Relaxed structures: Rh

In pure Rh, one Rh atom in 27 was replaced by Co, Mo or Ru. All runs used one cell of 27 atoms, in which the atoms and the lattice relaxed.

Rh (Fm-3m), relaxed in r2SCAN+rVV10:
{"group": "Fm-3m", "cell": {"a": 3.787}, "sites": [["Rh", "4a", 0, 0, 0]]}

Co substituting for Rh in Rh (Fm-3m), 1 in 27, spin-polarized, relaxed in r2SCAN:
{"group": "Fm-3m", "cell": {"a": 11.379}, "sites": [["Co", "4a", 0, 0, 0], ["Rh", "24e", 0, 0, 0.3329], ["Rh", "32f", 0.1669, 0.1669, 0.3331], ["Rh", "48h", 0, 0.1652, 0.1652]]}

Co substituting for Rh in Rh (Fm-3m), 1 in 27, spin-polarized, relaxed in PBEsol:
{"group": "Fm-3m", "cell": {"a": 11.313}, "sites": [["Co", "4a", 0, 0, 0], ["Rh", "24e", 0, 0, 0.3332], ["Rh", "32f", 0.1669, 0.1669, 0.3331], ["Rh", "48h", 0, 0.1655, 0.1655]]}

Co substituting for Rh in Rh (Fm-3m), 1 in 27, spin-polarized, relaxed in r2SCAN+rVV10:
{"group": "Fm-3m", "cell": {"a": 11.342}, "sites": [["Co", "4a", 0, 0, 0], ["Rh", "24e", 0, 0, 0.333], ["Rh", "32f", 0.1669, 0.1669, 0.3331], ["Rh", "48h", 0, 0.1652, 0.1652]]}

Mo substituting for Rh in Rh (Fm-3m), 1 in 27, relaxed in r2SCAN:
{"group": "Fm-3m", "cell": {"a": 11.414}, "sites": [["Mo", "4a", 0, 0, 0], ["Rh", "24e", 0, 0, 0.3338], ["Rh", "32f", 0.167, 0.167, 0.333], ["Rh", "48h", 0, 0.1648, 0.1648]]}

Mo substituting for Rh in Rh (Fm-3m), 1 in 27, relaxed in PBEsol:
{"group": "Fm-3m", "cell": {"a": 11.354}, "sites": [["Mo", "4a", 0, 0, 0], ["Rh", "24e", 0, 0, 0.3336], ["Rh", "32f", 0.167, 0.167, 0.333], ["Rh", "48h", 0, 0.165, 0.165]]}

Mo substituting for Rh in Rh (Fm-3m), 1 in 27, relaxed in r2SCAN+rVV10:
{"group": "Fm-3m", "cell": {"a": 11.377}, "sites": [["Mo", "4a", 0, 0, 0], ["Rh", "24e", 0, 0, 0.3338], ["Rh", "32f", 0.167, 0.167, 0.333], ["Rh", "48h", 0, 0.1649, 0.1649]]}

Ru substituting for Rh in Rh (Fm-3m), 1 in 27, relaxed in r2SCAN:
{"group": "Fm-3m", "cell": {"a": 11.396}, "sites": [["Rh", "24e", 0, 0, 0.3339], ["Rh", "32f", 0.1669, 0.1669, 0.3331], ["Rh", "48h", 0, 0.1654, 0.1654], ["Ru", "4a", 0, 0, 0]]}

Ru substituting for Rh in Rh (Fm-3m), 1 in 27, relaxed in PBEsol:
{"group": "Fm-3m", "cell": {"a": 11.337}, "sites": [["Rh", "24e", 0, 0, 0.3337], ["Rh", "32f", 0.1668, 0.1668, 0.3332], ["Rh", "48h", 0, 0.1656, 0.1656], ["Ru", "4a", 0, 0, 0]]}

Ru substituting for Rh in Rh (Fm-3m), 1 in 27, relaxed in r2SCAN+rVV10:
{"group": "Fm-3m", "cell": {"a": 11.36}, "sites": [["Rh", "24e", 0, 0, 0.3338], ["Rh", "32f", 0.1668, 0.1668, 0.3332], ["Rh", "48h", 0, 0.1655, 0.1655], ["Ru", "4a", 0, 0, 0]]}
